Relaxed structures: MgMoN2

In MgMoN2, one Mo atom in 8 was replaced by La or Er. All runs used one cell of 32 atoms, in which the atoms and the lattice relaxed.

Er substituting for Mo in MgMoN2 (P63/mmc), 1 in 8, spin-polarized, relaxed in PBEsol:
{"group": "P-6m2", "cell": {"a": 5.891, "c": 10.479}, "sites": [["Er", "1a", 0, 0, 0], ["Mg", "2h", "1/3", "2/3", 0.2512], ["Mg", "6n", 0.3341, 0.167, 0.2471], ["Mo", "1f", "2/3", "1/3", 0.5], ["Mo", "3j", 0.0066, 0.5033, 0], ["Mo", "3k", 0.1664, 0.3328, 0.5], ["N", "2g", 0, 0, 0.3794], ["N", "2i", "2/3", "1/3", 0.12], ["N", "6n", 0.1752, 0.3503, 0.1251], ["N", "6n", 0.5007, 0.0014, 0.38]]}
